Relaxed structures: HfZrS3Te

Sheets with different numbers of (100) layers were taken from layered HfZrS3Te, stacked as in the bulk. Indices refer to the conventional cell of the ordered crystal (Cm). Each sheet stands free in vacuum, and its atoms and in-plane lattice relaxed.

HfZrS3Te (Cm), relaxed in r2SCAN+D3(BJ):
{"group": "Cm", "cell": {"a": 14.108, "b": 3.717, "c": 6.454, "beta": 116.96}, "sites": [["Hf", "2a", 0.4939, 0.5, 0.0012], ["S", "2a", 0.1058, 0.5, 0.2684], ["S", "2a", 0.3811, 0.5, 0.2144], ["S", "2a", 0.3848, 0, 0.7195], ["Te", "2a", 0.1436, 0, 0.8105], ["Zr", "2a", 0.4907, 0, 0.486]]}

HfZrS3Te (Cm), relaxed in rVV10:
{"group": "Cm", "cell": {"a": 14.098, "b": 3.744, "c": 6.513, "beta": 117.07}, "sites": [["Hf", "2a", 0.4942, 0.5, 0.0017], ["S", "2a", 0.1078, 0.5, 0.2705], ["S", "2a", 0.3788, 0.5, 0.2128], ["S", "2a", 0.3831, 0, 0.7181], ["Te", "2a", 0.1465, 0, 0.812], ["Zr", "2a", 0.4897, 0, 0.485]]}

A sheet of HfZrS3Te (Cm), 1 layer, relaxed in r2SCAN+D3(BJ):
6
Lattice="6.4645 0 0 0 3.7282 0 0 0 16.3614" pbc="T T F"
S 2.149 0 6.531
S 5.387 1.864 6.577
Hf 0.046 0 7.939
Zr 3.202 1.864 7.907
S 1.055 1.864 9.339
Te 4.322 0 9.842

A sheet of HfZrS3Te (Cm), 1 layer, relaxed in rVV10:
6
Lattice="6.5168 0 0 0 3.7472 0 0 0 16.3614" pbc="T T F"
S 2.167 0 6.505
S 5.427 1.874 6.559
Hf 0.048 0 7.938
Zr 3.225 1.874 7.894
S 1.068 1.874 9.36
Te 4.357 0 9.878

A sheet of HfZrS3Te (Cm), 2 layers, relaxed in r2SCAN+D3(BJ):
12
Lattice="6.459 0 0 0 3.7234 0 0 0 22.6386" pbc="T T F"
S 2.152 0 6.513
S 5.399 1.862 6.568
Hf 0.059 0 7.934
Zr 3.208 1.862 7.888
S 1.068 1.862 9.342
Te 4.323 0 9.812
S 5.419 1.862 12.823
S 2.187 0 12.861
Zr 0.008 0 14.2
Hf 3.311 1.862 14.228
S 4.32 0 15.627
Te 1.13 1.862 16.135

A sheet of HfZrS3Te (Cm), 2 layers, relaxed in rVV10:
12
Lattice="6.5142 0 0 0 3.7462 0 0 0 22.6386" pbc="T T F"
S 2.162 0 6.493
S 5.435 1.873 6.555
Hf 0.054 0 7.939
Zr 3.227 1.873 7.88
S 1.075 1.873 9.37
Te 4.35 0 9.85
S 2.21 0 12.836
S 5.474 1.873 12.79
Zr 0.014 0 14.184
Hf 3.347 1.873 14.225
S 4.368 0 15.642
Te 1.145 1.873 16.167

A sheet of HfZrS3Te (Cm), 3 layers, relaxed in r2SCAN+D3(BJ):
18
Lattice="6.4571 0 0 0 3.7217 0 0 0 28.9158" pbc="T T F"
S 2.151 0 6.506
S 5.397 1.861 6.561
Hf 0.059 0 7.928
Zr 3.207 1.861 7.882
S 1.068 1.861 9.336
Te 4.322 0 9.806
S 5.424 1.861 12.806
S 2.205 0 12.853
Zr 0.02 0 14.182
Hf 3.326 1.861 14.223
S 4.335 0 15.629
Te 1.137 1.861 16.103
S 2.235 0 19.106
S 5.461 1.861 19.145
Hf 0.127 0 20.512
Zr 3.283 1.861 20.485
S 1.136 1.861 21.911
Te 4.404 0 22.419

A sheet of HfZrS3Te (Cm), 3 layers, relaxed in rVV10:
18
Lattice="6.5134 0 0 0 3.7458 0 0 0 28.9158" pbc="T T F"
S 2.158 0 6.49
S 5.43 1.873 6.552
Hf 0.051 0 7.937
Zr 3.223 1.873 7.877
S 1.071 1.873 9.367
Te 4.346 0 9.848
S 2.223 0 12.832
S 5.473 1.873 12.778
Zr 0.021 0 14.17
Hf 3.357 1.873 14.226
S 4.378 0 15.652
Te 1.144 1.873 16.137
S 2.266 0 19.07
S 5.515 1.873 19.116
Hf 0.139 0 20.506
Zr 3.32 1.873 20.465
S 1.16 1.873 21.923
Te 4.451 0 22.448

A sheet of HfZrS3Te (Cm), 5 layers, relaxed in r2SCAN+D3(BJ):
30
Lattice="6.456 0 0 0 3.7201 0 0 0 41.4702" pbc="T T F"
S 2.139 0 6.506
S 5.386 1.86 6.561
Hf 0.049 0 7.928
Zr 3.196 1.86 7.882
S 1.058 1.86 9.337
Te 4.311 0 9.807
S 2.199 0 12.849
S 5.417 1.86 12.802
Zr 0.014 0 14.178
Hf 3.319 1.86 14.219
S 4.329 0 15.626
Te 1.131 1.86 16.099
S 2.243 0 19.083
S 5.481 1.86 19.13
Hf 0.145 0 20.501
Zr 3.296 1.86 20.459
S 1.155 1.86 21.907
Te 4.413 0 22.38
S 2.306 0 25.411
S 5.524 1.86 25.364
Zr 0.121 0 26.74
Hf 3.426 1.86 26.782
S 4.436 0 28.188
Te 1.238 1.86 28.662
S 2.337 0 31.66
S 5.563 1.86 31.698
Zr 3.385 1.86 33.039
Hf 0.23 0 33.066
S 1.239 1.86 34.466
Te 4.506 0 34.975

A sheet of HfZrS3Te (Cm), 5 layers, relaxed in rVV10:
30
Lattice="6.5127 0 0 0 3.7457 0 0 0 41.4702" pbc="T T F"
S 2.153 0 6.487
S 5.424 1.873 6.55
Hf 0.045 0 7.934
Zr 3.217 1.873 7.874
S 1.065 1.873 9.365
Te 4.339 0 9.845
S 2.214 0 12.828
S 5.464 1.873 12.775
Zr 0.012 0 14.166
Hf 3.348 1.873 14.223
S 4.369 0 15.649
Te 1.135 1.873 16.134
S 2.265 0 19.055
S 5.527 1.873 19.109
Zr 3.326 1.873 20.447
Hf 0.148 0 20.504
S 1.17 1.873 21.93
Te 4.449 0 22.415
S 5.575 1.873 25.336
S 2.325 0 25.389
Zr 0.123 0 26.728
Hf 3.458 1.873 26.784
S 4.48 0 28.21
Te 1.246 1.873 28.696
S 2.365 0 31.628
S 5.614 1.873 31.673
Zr 3.419 1.873 33.022
Hf 0.238 0 33.063
S 1.259 1.873 34.48
Te 4.55 0 35.005
